Relaxed structures from a DFT study of P on O's site in Y2O3 (Ia-3)

They can include metastable forms and reference structures, such as a clean host or a free molecule. Learned potentials proposed many of the starting structures, and made any amorphous part.

A periodic cell (O47PY32, charge -1), relaxed in r2SCAN:
80
Lattice="0 0 -10.6087 0 10.6087 0 10.6087 0 0" pbc="T T T"
Y 7.909 2.299 -10.564
Y 2.64 3.014 -10.569
Y 5.298 5.306 -10.595
Y 10.584 5.368 -10.551
Y 7.933 7.623 -10.585
Y 0.001 10.606 -10.584
O 3.827 1.377 -9.589
O 1.482 6.714 -9.58
O 9.126 9.218 -9.582
O 6.776 3.924 -9.522
O 4.289 9.067 -9.278
O 9.555 1.504 -9.228
O 1.006 3.828 -9.226
O 6.355 6.761 -9.204
O 6.66 1.022 -9.14
O 3.93 4.255 -9.1
O 9.217 6.363 -9.064
O 1.396 9.529 -9.138
Y 5.333 2.645 -8.307
Y 0.01 7.939 -8.293
Y 2.32 5.351 -7.982
Y 3.052 10.558 -8.003
Y 8.259 10.58 -7.989
Y 7.641 5.267 -7.908
Y 0.023 2.617 -7.578
Y 5.307 7.923 -7.613
O 1.426 0.984 -6.994
O 4.387 1.385 -6.757
O 3.948 6.328 -6.79
O 6.674 9.518 -6.811
O 9.271 4.23 -6.712
O 1.044 6.79 -6.653
O 9.503 9.045 -6.744
O 6.38 3.768 -6.642
O 1.615 3.967 -6.475
O 9.042 1.306 -6.442
O 3.819 9.189 -6.353
O 6.812 6.654 -6.346
Y 2.845 2.391 -5.499
Y 0.02 10.49 -5.473
Y 5.346 5.294 -5.282
Y 2.666 7.58 -5.298
Y 7.969 8.262 -5.305
Y 5.33 10.556 -5.298
Y 8.043 2.946 -5.22
Y 0.083 5.15 -5.187
O 3.873 3.931 -4.288
O 9.158 6.683 -4.268
O 1.509 9.219 -4.284
O 6.814 1.348 -4.241
P 0.764 1.934 -4.158
O 3.963 1.032 -3.859
O 4.274 6.779 -3.911
O 6.369 9.079 -3.916
O 9.241 9.537 -3.864
O 6.661 4.264 -3.773
O 1.406 6.337 -3.779
O 9.412 3.955 -3.743
Y 5.313 2.636 -3
Y 0.008 7.964 -3.014
Y 2.275 0.068 -2.702
Y 7.667 10.601 -2.66
Y 2.997 5.251 -2.649
Y 8.247 5.388 -2.626
Y 5.28 7.965 -2.304
Y 10.487 2.789 -1.985
O 6.628 6.39 -1.454
O 3.904 9.589 -1.53
O 9.171 1.044 -1.388
O 6.338 1.486 -1.383
O 4.259 3.79 -1.366
O 1.375 4.36 -1.375
O 9.548 6.864 -1.355
O 1.039 9.156 -1.407
O 1.464 1.411 -0.988
O 3.792 6.669 -1.042
O 6.798 9.237 -1.045
O 8.98 4.048 -0.899
Y 5.29 -0.001 -0.043
Y 2.638 8.311 -0.045

A periodic cell (O47PY32, charge +1), relaxed in r2SCAN:
80
Lattice="0 0 -10.6087 0 10.6087 0 10.6087 0 0" pbc="T T T"
Y 7.925 2.276 -10.558
Y 2.697 3.008 -10.574
Y 7.963 7.594 -10.606
Y 2.664 8.29 -10.599
Y 0.003 10.551 -10.568
Y 0.007 5.343 -10.545
O 3.807 1.368 -9.551
O 1.483 6.72 -9.577
O 9.145 9.184 -9.592
O 6.807 3.913 -9.54
O 9.595 1.475 -9.243
O 1.04 3.791 -9.245
O 6.362 6.778 -9.23
O 4.262 9.11 -9.229
O 6.654 1.019 -9.138
O 3.968 4.261 -9.135
O 9.233 6.345 -9.078
O 1.386 9.564 -9.076
Y 5.328 2.647 -8.308
Y 0.005 7.938 -8.288
Y 2.391 5.369 -8.023
Y 8.225 10.531 -8.022
Y 7.635 5.281 -7.936
Y 3.005 10.593 -7.934
Y 0.017 2.626 -7.568
Y 5.31 7.941 -7.619
O 3.958 6.362 -6.769
O 6.655 9.526 -6.775
O 1.406 1.021 -6.675
O 4.317 1.479 -6.703
O 6.358 3.783 -6.662
O 9.264 4.242 -6.741
O 1.071 6.818 -6.665
O 9.505 9.045 -6.697
O 8.938 1.27 -6.523
O 1.694 4.01 -6.537
O 6.813 6.658 -6.355
O 3.813 9.226 -6.341
Y 2.8 2.455 -5.434
Y 10.471 10.512 -5.409
Y 7.947 2.902 -5.346
Y 0.13 5.279 -5.341
Y 5.356 5.322 -5.277
Y 2.677 7.632 -5.29
Y 7.93 8.239 -5.283
Y 5.295 10.58 -5.292
P 0.166 2.493 -4.453
O 3.881 3.961 -4.259
O 9.156 6.603 -4.271
O 1.463 9.324 -4.265
O 6.772 1.349 -4.249
O 4.276 6.804 -3.909
O 6.34 9.099 -3.91
O 3.814 1.094 -3.843
O 9.657 3.69 -3.794
O 6.758 4.22 -3.81
O 1.409 6.36 -3.809
O 9.209 9.514 -3.821
Y 5.314 2.647 -2.995
Y 0.004 7.94 -2.999
Y 3.006 5.296 -2.634
Y 8.31 5.309 -2.625
Y 2.354 10.552 -2.61
Y 7.623 10.596 -2.638
Y 5.32 7.939 -2.295
Y 10.589 2.677 -1.893
O 6.708 6.331 -1.516
O 3.924 9.561 -1.515
O 9.205 1 -1.404
O 6.338 1.479 -1.379
O 4.28 3.805 -1.382
O 1.404 4.315 -1.398
O 9.572 6.798 -1.376
O 1.067 9.091 -1.375
O 1.533 1.348 -1.061
O 9.066 3.964 -0.951
O 3.833 6.676 -1.022
O 6.795 9.218 -1.025
Y 5.341 5.289 -0.009
Y 5.293 10.603 -0.005

A periodic cell (O47PY32, charge +3), relaxed in r2SCAN:
80
Lattice="0 0 -10.6087 0 10.6087 0 10.6087 0 0" pbc="T T T"
Y 5.319 0.015 -10.561
Y 7.945 2.352 -10.604
Y 0.028 5.352 -10.559
Y 7.964 7.621 -10.601
Y 0.117 10.511 -10.588
Y 2.787 8.204 -10.505
O 3.808 1.395 -9.592
O 6.858 3.929 -9.58
O 9.169 9.241 -9.609
O 1.523 6.673 -9.515
O 9.611 1.477 -9.349
O 1.069 3.818 -9.24
O 6.353 6.802 -9.228
O 4.32 9.177 -9.18
O 6.715 1.087 -9.139
O 3.952 4.27 -9.127
O 9.243 6.359 -9.107
O 1.394 9.591 -9.059
Y 5.342 2.695 -8.331
Y 0.017 7.927 -8.311
Y 3.028 0.026 -7.979
Y 8.288 0.007 -8.029
Y 7.629 5.323 -7.955
Y 2.346 5.311 -7.943
Y 10.605 2.699 -7.654
Y 5.32 7.963 -7.614
O 9.236 4.264 -6.8
O 3.948 6.369 -6.786
O 6.677 9.599 -6.811
O 1.428 1.124 -6.729
O 4.304 1.538 -6.73
O 6.362 3.833 -6.688
O 1.069 6.838 -6.679
O 9.533 9.079 -6.706
O 9.144 1.358 -6.411
O 3.783 9.26 -6.357
O 1.479 3.956 -6.346
O 6.835 6.715 -6.343
Y 0.043 10.526 -5.588
Y 2.82 2.429 -5.461
Y 5.263 0.005 -5.362
Y 7.961 2.989 -5.32
Y 5.347 5.348 -5.305
Y 10.603 5.378 -5.346
Y 2.674 7.631 -5.312
Y 7.913 8.298 -5.343
O 6.675 1.413 -4.303
O 3.836 3.987 -4.287
O 1.44 9.294 -4.266
O 9.147 6.802 -4.221
O 9.636 3.846 -3.957
O 6.322 9.128 -3.958
O 3.741 1.119 -3.863
O 4.281 6.835 -3.928
O 6.721 4.274 -3.82
O 1.396 6.366 -3.805
O 9.191 9.853 -3.777
Y 5.267 2.724 -3.021
Y 0.108 7.903 -2.895
P 10.206 0.18 -2.822
Y 7.284 0.037 -2.674
Y 8.307 5.359 -2.673
Y 3.044 5.364 -2.65
Y 2.403 10.475 -2.564
Y 0.029 2.917 -2.277
Y 5.335 7.919 -2.295
O 9.194 1.067 -1.832
O 1.418 4.356 -1.475
O 6.724 6.347 -1.492
O 4.024 9.571 -1.481
O 6.328 1.543 -1.378
O 4.262 3.835 -1.393
O 9.581 6.801 -1.359
O 1.457 1.408 -1.189
O 1.291 8.876 -1.249
O 9.162 3.923 -1.059
O 3.89 6.675 -1.031
O 6.805 9.245 -1.035
Y 2.682 3.022 -0.003
Y 5.346 5.297 -0.007

A periodic cell (O47PY32, atomic moments summing to 0.7 μB), relaxed in r2SCAN:
80
Lattice="0 0 -10.6087 0 10.6087 0 10.6087 0 0" pbc="T T T"
Y 7.909 2.286 -10.557
Y 2.671 3.017 -10.568
Y 5.322 5.298 -10.607
Y 7.947 7.612 -10.597
Y 10.607 10.578 -10.571
Y 10.601 5.365 -10.542
O 3.819 1.375 -9.577
O 1.486 6.718 -9.575
O 9.132 9.204 -9.584
O 6.788 3.918 -9.526
O 4.279 9.078 -9.269
O 9.57 1.49 -9.232
O 1.022 3.811 -9.233
O 6.363 6.765 -9.217
O 6.652 1.017 -9.141
O 3.949 4.26 -9.114
O 9.226 6.359 -9.067
O 1.394 9.54 -9.118
Y 5.333 2.647 -8.303
Y 0.01 7.938 -8.285
Y 2.352 5.361 -7.996
Y 3.037 10.569 -7.982
Y 8.238 10.559 -8.002
Y 7.645 5.268 -7.916
Y 0.026 2.615 -7.574
Y 5.31 7.926 -7.62
O 1.426 0.98 -6.882
O 3.954 6.342 -6.777
O 6.661 9.521 -6.792
O 4.355 1.427 -6.734
O 9.278 4.229 -6.722
O 1.056 6.799 -6.652
O 9.5 9.044 -6.726
O 6.382 3.769 -6.645
O 8.998 1.286 -6.474
O 1.656 3.982 -6.503
O 6.813 6.654 -6.352
O 3.818 9.202 -6.352
Y 2.822 2.413 -5.478
Y 10.558 10.49 -5.459
Y 8.024 2.923 -5.26
Y 5.356 5.301 -5.279
Y 2.671 7.605 -5.294
Y 7.952 8.249 -5.295
Y 5.309 10.566 -5.295
Y 0.11 5.193 -5.245
P 0.484 2.192 -4.297
O 3.872 3.94 -4.282
O 9.157 6.644 -4.269
O 1.492 9.289 -4.279
O 6.787 1.348 -4.245
O 3.863 1.068 -3.863
O 4.278 6.788 -3.913
O 6.356 9.09 -3.916
O 9.231 9.528 -3.85
O 9.525 3.844 -3.751
O 6.706 4.242 -3.785
O 1.412 6.357 -3.789
Y 5.311 2.642 -3.004
Y 0.004 7.952 -3.011
Y 2.296 0.022 -2.652
Y 7.648 10.602 -2.654
Y 3.002 5.274 -2.643
Y 8.286 5.342 -2.626
Y 5.296 7.955 -2.305
Y 10.526 2.75 -1.896
O 6.667 6.365 -1.486
O 3.893 9.591 -1.541
O 9.182 1.02 -1.386
O 6.334 1.482 -1.385
O 4.27 3.797 -1.376
O 1.395 4.35 -1.374
O 9.562 6.838 -1.365
O 1.047 9.133 -1.398
O 1.493 1.389 -1.029
O 3.815 6.676 -1.035
O 6.79 9.23 -1.04
O 9.013 4.019 -0.901
Y 2.645 8.3 -0.026
Y 5.286 10.607 -0.033

A periodic cell (O47PY32, charge +2, atomic moments summing to 0.6 μB), relaxed in r2SCAN:
80
Lattice="0 0 -10.6087 0 10.6087 0 10.6087 0 0" pbc="T T T"
Y 7.927 2.279 -10.57
Y 2.695 3.008 -10.576
Y 7.955 7.606 -10.607
Y 2.669 8.283 -10.591
Y 0.005 10.559 -10.571
Y 0.006 5.338 -10.549
O 3.806 1.368 -9.561
O 6.805 3.917 -9.56
O 1.492 6.702 -9.571
O 9.134 9.2 -9.592
O 9.586 1.477 -9.228
O 1.044 3.795 -9.218
O 6.354 6.788 -9.236
O 4.261 9.114 -9.227
O 6.668 1.022 -9.137
O 3.95 4.264 -9.128
O 9.231 6.344 -9.088
O 1.385 9.575 -9.081
Y 5.322 2.648 -8.342
Y 0.005 7.948 -8.328
Y 2.372 5.349 -8.001
Y 7.614 5.3 -7.959
Y 8.235 10.544 -8.014
Y 3.009 10.59 -7.949
Y 0.001 2.635 -7.562
Y 5.303 7.942 -7.623
O 3.946 6.358 -6.768
O 6.661 9.527 -6.779
O 1.417 1.041 -6.656
O 4.338 1.479 -6.715
O 6.316 3.798 -6.688
O 9.224 4.248 -6.745
O 1.067 6.853 -6.688
O 9.517 9.025 -6.707
O 8.965 1.254 -6.447
O 1.633 4.022 -6.43
O 6.808 6.665 -6.355
O 3.81 9.23 -6.344
Y 2.865 2.418 -5.448
Y 7.854 2.92 -5.397
Y 0.057 5.412 -5.407
Y 10.513 10.435 -5.442
Y 5.341 5.338 -5.279
Y 2.685 7.634 -5.289
Y 7.916 8.252 -5.285
Y 5.302 10.565 -5.293
P 0.132 2.529 -4.57
O 6.759 1.354 -4.254
O 3.882 3.955 -4.255
O 9.128 6.611 -4.257
O 1.475 9.313 -4.255
O 3.809 1.098 -3.852
O 4.269 6.808 -3.909
O 6.342 9.1 -3.911
O 9.709 3.629 -3.842
O 6.775 4.214 -3.826
O 1.38 6.356 -3.827
O 9.228 9.536 -3.833
Y 5.316 2.65 -2.981
Y 0.001 7.945 -2.978
Y 3 5.306 -2.642
Y 8.285 5.325 -2.607
Y 2.374 10.535 -2.598
Y 7.619 10.596 -2.644
Y 5.319 7.941 -2.294
Y 10.601 2.674 -1.915
O 6.7 6.33 -1.513
O 3.933 9.556 -1.506
O 9.223 1.012 -1.432
O 6.344 1.476 -1.379
O 4.271 3.812 -1.381
O 1.396 4.3 -1.415
O 9.566 6.795 -1.37
O 1.07 9.09 -1.367
O 1.534 1.35 -1.079
O 9.081 3.953 -0.986
O 3.825 6.679 -1.033
O 6.798 9.221 -1.035
Y 5.321 5.298 -0.007
Y 5.302 10.598 -0.002

A periodic cell (O47PY32, charge +5), relaxed in r2SCAN:
80
Lattice="0 0 -10.6087 0 10.6087 0 10.6087 0 0" pbc="T T T"
Y 5.302 0.022 -10.563
Y 7.894 2.365 -10.581
Y 0.017 5.313 -10.549
Y 2.827 8.206 -10.468
Y 0.093 0.133 -10.359
O 3.793 1.379 -9.589
O 6.844 3.936 -9.589
O 1.508 6.694 -9.574
O 9.182 9.311 -9.569
O 9.537 1.568 -9.259
O 6.382 6.816 -9.253
O 1.074 3.793 -9.242
O 4.306 9.114 -9.207
O 1.443 9.561 -9.172
O 6.684 1.061 -9.14
O 3.96 4.28 -9.14
O 9.245 6.38 -9.126
Y 5.338 2.701 -8.334
Y 0.009 7.924 -8.324
Y 3.053 0.008 -7.967
Y 8.253 0.015 -7.966
Y 2.353 5.319 -7.977
Y 7.639 5.316 -7.973
Y 0.01 2.704 -7.612
Y 5.336 7.931 -7.622
O 4.333 1.504 -6.751
O 9.242 4.249 -6.815
O 3.96 6.35 -6.806
O 6.688 9.565 -6.801
O 1.451 1.079 -6.729
O 6.371 3.819 -6.698
O 1.07 6.828 -6.703
O 9.553 9.07 -6.671
O 1.513 3.945 -6.379
O 6.842 6.697 -6.363
O 3.807 9.245 -6.364
O 9.187 1.322 -6.34
Y 0.088 10.482 -5.571
Y 2.873 2.453 -5.513
Y 0.019 5.312 -5.393
Y 7.894 8.258 -5.358
Y 5.3 10.597 -5.375
Y 7.968 2.972 -5.332
Y 5.361 5.331 -5.319
Y 2.706 7.601 -5.335
O 6.717 1.383 -4.289
O 3.87 3.966 -4.298
O 9.141 6.734 -4.261
O 1.485 9.261 -4.225
O 9.675 3.777 -3.97
O 3.784 1.141 -3.901
O 1.427 6.287 -3.863
O 4.294 6.814 -3.934
O 6.345 9.113 -3.949
O 6.745 4.257 -3.831
O 9.294 9.754 -3.613
Y 0.049 7.713 -3.054
Y 5.312 2.728 -3.028
Y 7.308 0.005 -2.662
P 10.266 0.064 -2.723
Y 3.068 5.324 -2.668
Y 8.298 5.305 -2.664
Y 2.486 10.599 -2.662
Y 0.066 2.908 -2.263
Y 5.322 7.899 -2.303
O 9.302 0.877 -1.737
O 0.367 9.614 -1.747
O 1.421 4.358 -1.48
O 6.745 6.361 -1.508
O 6.339 1.51 -1.382
O 4.295 3.832 -1.403
O 9.642 6.78 -1.383
O 3.822 9.504 -1.449
O 1.496 1.427 -1.197
O 9.163 3.865 -1.077
O 3.864 6.68 -1.032
O 6.727 9.239 -1.037
Y 2.71 3.035 -0.011
Y 5.357 5.311 -0.012
Y 7.986 7.655 -0.008

A periodic cell (O47PY32, charge +4, atomic moments summing to 0.5 μB), relaxed in r2SCAN:
80
Lattice="0 0 -10.6087 0 10.6087 0 10.6087 0 0" pbc="T T T"
Y 5.283 0.029 -10.573
Y 7.903 2.364 -10.591
Y 0.005 5.288 -10.572
Y 2.799 8.227 -10.493
Y 0.104 0.156 -10.324
O 3.791 1.385 -9.586
O 6.839 3.938 -9.599
O 1.494 6.694 -9.589
O 9.174 9.312 -9.552
O 6.385 6.82 -9.259
O 9.522 1.582 -9.241
O 1.075 3.801 -9.249
O 3.961 4.286 -9.151
O 4.297 9.109 -9.223
O 1.444 9.549 -9.166
O 6.675 1.058 -9.135
O 9.244 6.385 -9.135
Y 5.321 2.699 -8.32
Y 0.01 7.935 -8.312
Y 3.053 0.014 -7.958
Y 8.264 0.026 -7.951
Y 2.357 5.325 -7.987
Y 7.638 5.319 -7.985
Y 0.021 2.71 -7.619
Y 5.338 7.938 -7.63
O 1.428 1.064 -6.806
O 9.249 4.267 -6.83
O 3.961 6.361 -6.815
O 6.704 9.557 -6.81
O 4.319 1.492 -6.741
O 6.379 3.825 -6.711
O 1.073 6.826 -6.705
O 9.581 9.106 -6.636
O 1.526 3.953 -6.401
O 6.848 6.7 -6.37
O 3.824 9.245 -6.361
O 9.183 1.353 -6.337
Y 0.101 10.564 -5.51
Y 5.314 0.012 -5.377
Y 2.815 2.444 -5.447
Y 0.029 5.298 -5.392
Y 7.912 8.263 -5.354
Y 7.977 2.994 -5.335
Y 5.354 5.326 -5.335
Y 2.705 7.612 -5.338
O 6.778 1.388 -4.296
O 3.889 3.958 -4.303
O 9.155 6.734 -4.27
O 1.484 9.251 -4.214
O 9.618 3.822 -3.971
O 6.353 9.105 -3.952
O 3.934 1.088 -3.876
O 1.439 6.276 -3.873
O 4.29 6.806 -3.943
O 6.736 4.275 -3.843
O 9.28 9.702 -3.549
Y 0.061 7.697 -3.058
Y 5.332 2.722 -3.038
Y 7.295 0.001 -2.661
Y 2.451 0.076 -2.709
Y 3.067 5.3 -2.68
Y 8.306 5.292 -2.667
P 10.242 10.605 -2.646
Y 0.119 2.86 -2.353
Y 5.296 7.909 -2.312
O 9.282 0.825 -1.68
O 0.343 9.557 -1.678
O 1.421 4.343 -1.49
O 6.734 6.368 -1.515
O 3.789 9.532 -1.47
O 6.342 1.512 -1.383
O 4.302 3.825 -1.405
O 9.635 6.769 -1.389
O 1.475 1.417 -1.13
O 9.175 3.837 -1.104
O 3.847 6.683 -1.041
O 6.706 9.237 -1.034
Y 2.701 3.036 -0.014
Y 5.352 5.319 -0.018
Y 7.987 7.662 -0.018

A periodic cell (O47PY32, charge +3), relaxed in r2SCAN:
80
Lattice="0 0 -10.6087 0 10.6087 0 10.6087 0 0" pbc="T T T"
Y 2.715 3 -10.562
Y 7.964 7.599 -10.602
Y 2.7 8.282 -10.604
Y 0.005 5.335 -10.538
O 3.825 1.366 -9.562
O 6.827 3.907 -9.583
O 1.549 6.68 -9.56
O 9.18 9.184 -9.626
O 9.594 1.471 -9.288
O 6.684 1.02 -9.174
O 6.356 6.777 -9.237
O 4.273 9.107 -9.228
O 1.096 3.818 -9.054
O 3.962 4.265 -9.111
O 9.253 6.343 -9.072
O 1.401 9.578 -9.102
Y 5.362 2.636 -8.344
Y 0.026 7.963 -8.34
Y 8.211 10.496 -8.071
Y 7.61 5.291 -7.969
Y 2.385 5.384 -8.042
Y 3.021 10.585 -7.958
Y 10.5 2.564 -7.621
Y 5.297 7.915 -7.624
O 9.23 4.249 -6.753
O 3.937 6.314 -6.752
O 6.665 9.498 -6.812
O 1.423 1.101 -6.682
O 4.382 1.443 -6.725
O 6.342 3.787 -6.684
O 1.102 6.761 -6.719
O 9.56 9.011 -6.705
O 8.893 1.223 -6.553
O 6.828 6.661 -6.354
O 3.816 9.217 -6.344
O 1.169 3.694 -5.679
Y 10.499 10.51 -5.458
Y 2.976 2.291 -5.36
Y 7.899 2.891 -5.399
Y 10.487 5.591 -5.381
Y 5.378 5.327 -5.272
Y 2.685 7.632 -5.279
Y 7.909 8.29 -5.299
Y 5.354 10.535 -5.311
P 0.228 2.691 -4.736
O 6.79 1.342 -4.257
O 3.896 3.934 -4.282
O 1.471 9.352 -4.274
O 9.056 6.694 -4.192
O 9.828 3.738 -3.911
O 4.259 6.79 -3.911
O 6.352 9.09 -3.914
O 9.24 9.587 -3.855
O 3.884 1.052 -3.833
O 6.812 4.202 -3.817
O 1.337 6.403 -3.829
Y 5.364 2.656 -2.972
Y 10.608 8.003 -2.954
Y 2.984 5.303 -2.654
Y 8.291 5.332 -2.581
Y 2.404 10.52 -2.599
Y 7.628 10.587 -2.644
Y 5.331 7.925 -2.301
Y 0.042 2.697 -1.998
O 9.268 1.036 -1.503
O 6.71 6.321 -1.501
O 3.952 9.536 -1.507
O 6.363 1.47 -1.39
O 4.267 3.801 -1.388
O 1.41 4.295 -1.362
O 1.101 9.1 -1.372
O 9.596 6.79 -1.344
O 1.557 1.367 -1.113
O 9.136 3.94 -1.009
O 3.829 6.66 -1.047
O 6.813 9.21 -1.035
Y 7.945 2.277 -0.006
Y 5.327 5.289 -0.013
Y 0.027 10.567 -0.004
Y 5.316 10.591 -0.011

A periodic cell (O95PY64, charge -1), relaxed in r2SCAN:
160
Lattice="-10.6087 -10.6087 0 -10.6087 0 -10.6087 0 -10.6087 -10.6087" pbc="T T T"
O -12.078 -11.978 -20.224
O -14.885 -14.411 -19.838
O -17.299 -16.966 -19.74
Y -13.62 -15.905 -18.569
Y -12.958 -10.623 -18.624
Y -15.93 -13.248 -18.235
Y -10.57 -7.996 -18.209
O -9.177 -9.632 -17.603
O -16.828 -19.826 -17.383
O -17.281 -14.858 -17.417
O -11.724 -12.174 -17.37
O -14.564 -11.649 -17.419
O -14.884 -17.41 -17.298
O -19.592 -17.258 -17.108
O -12.167 -9.299 -17.072
O -14.423 -14.53 -16.975
Y -18.363 -18.815 -16.121
Y -10.593 -10.723 -16.092
Y -13.262 -18.222 -15.92
Y -15.887 -15.889 -15.914
Y -10.611 -15.901 -15.921
Y -18.57 -13.622 -15.919
Y -13.279 -12.924 -15.929
Y -15.91 -10.608 -15.908
Y -10.514 -5.471 -15.803
O -14.397 -19.855 -14.881
O -17.323 -17.278 -14.904
O -12.106 -14.539 -14.883
O -9.102 -11.988 -14.892
O -14.417 -9.244 -14.851
P -9.84 -8.661 -14.77
O -11.637 -17.409 -14.551
O -16.95 -14.43 -14.534
O -14.87 -12.105 -14.539
O -11.987 -11.683 -14.482
O -6.639 -9.573 -14.472
O -14.508 -16.957 -14.427
O -19.803 -14.883 -14.397
O -9.231 -14.866 -14.425
O -11.809 -6.663 -14.355
Y -15.896 -18.578 -13.627
Y -10.606 -13.24 -13.622
Y -18.217 -15.967 -13.264
Y -12.9 -15.915 -13.27
Y -13.556 -10.606 -13.277
Y -2.981 -10.616 -13.266
Y -8.332 -10.53 -13.305
Y -12.973 -5.226 -13.243
Y -10.601 -18.571 -12.932
Y -15.896 -13.282 -12.928
Y -5.338 -13.231 -12.918
Y -10.724 -7.816 -12.606
O -11.971 -20.18 -12.121
O -9.229 -16.963 -12.123
O -14.52 -14.889 -12.1
O -17.273 -11.675 -12.125
O -6.712 -11.608 -12.125
O -11.644 -14.411 -11.997
O -20.149 -12.11 -12.003
O -9.587 -12.057 -12.009
O -12.05 -9.554 -11.995
O -14.882 -9.127 -11.987
O -4.247 -9.112 -12.005
O -6.343 -6.832 -11.986
O -9.229 -6.245 -11.975
O -11.67 -3.756 -11.967
O -12.097 -17.295 -11.67
O -17.382 -14.57 -11.661
O -6.833 -14.515 -11.659
O -14.388 -12.005 -11.671
O -3.835 -11.961 -11.65
O -9.149 -9.195 -11.578
O -12.222 -6.562 -11.501
Y -7.96 -18.226 -10.621
Y -10.603 -15.919 -10.623
Y -5.331 -15.89 -10.611
Y -13.248 -13.626 -10.601
Y -18.545 -12.945 -10.637
Y -7.982 -12.881 -10.635
Y -21.191 -10.607 -10.619
Y -15.893 -10.636 -10.64
Y -10.626 -10.613 -10.588
Y -5.329 -10.579 -10.633
Y -13.314 -8.307 -10.563
Y -2.636 -8.306 -10.624
Y -7.955 -7.589 -10.573
Y -5.277 -5.328 -10.606
Y -13.287 -2.964 -10.604
Y -10.627 -5.231 -10.549
O -9.138 -14.504 -9.605
O -17.384 -9.247 -9.617
O -14.46 -6.669 -9.554
O -12.108 -12.008 -9.542
O -6.796 -9.216 -9.549
O -3.783 -6.699 -9.547
O -9.095 -3.924 -9.546
O -9.579 -17.408 -9.269
O -16.91 -12.16 -9.269
O -6.36 -12.088 -9.251
O -1.033 -9.114 -9.265
O -14.838 -14.465 -9.22
O -11.663 -9.108 -9.204
O -9.58 -6.779 -9.199
O -9.197 -1.079 -9.161
O -11.971 -14.897 -9.107
O -9.239 -11.653 -9.103
O -14.533 -9.589 -9.118
O -3.943 -9.563 -9.149
O -6.662 -6.344 -9.095
O -12.009 -4.218 -9.086
Y -10.604 -13.284 -8.277
Y -15.902 -7.961 -8.342
Y -5.28 -7.96 -8.279
Y -10.597 -2.646 -8.326
Y -8.29 -15.869 -8.01
Y -18.159 -10.661 -8.013
Y -7.615 -10.603 -7.956
Y -12.911 -10.621 -7.942
Y -2.944 -5.351 -7.916
Y -8.291 -5.305 -7.939
Y -10.612 -7.955 -7.601
Y -5.274 -2.697 -7.613
O -14.507 -11.7 -6.807
O -9.229 -9.561 -6.8
O -11.996 -6.342 -6.805
O -6.665 -4.287 -6.79
O -9.572 -14.449 -6.658
O -11.636 -12.1 -6.678
O -6.345 -9.115 -6.677
O -1.32 -6.387 -6.72
O -9.554 -3.794 -6.684
O -4.205 -6.841 -6.65
O -6.768 -1.42 -6.365
O -6.809 -11.984 -6.35
O -12.1 -9.234 -6.338
O -9.117 -6.677 -6.335
O -3.785 -3.96 -6.341
Y -13.223 -12.949 -5.303
Y -10.603 -10.614 -5.304
Y -7.955 -8.304 -5.304
Y -5.28 -5.338 -5.3
Y -7.933 -3.005 -5.304
Y -5.276 -0.046 -5.313
Y -2.559 -7.667 -5.229
O -9.108 -11.994 -4.273
O -6.805 -6.69 -4.266
O -1.44 -3.923 -4.269
O -9.56 -9.124 -3.933
O -6.336 -3.821 -3.926
O -4.231 -1.523 -3.925
O -11.971 -11.656 -3.812
O -6.684 -9.569 -3.816
O -3.966 -6.347 -3.782
Y -10.593 -13.275 -3.007
Y -5.305 -7.962 -2.992
Y -8.291 -10.622 -2.663
Y -7.614 -5.306 -2.662
O -3.985 -4.202 -1.471
O -6.347 -6.784 -1.383
O -9.101 -9.234 -1.067
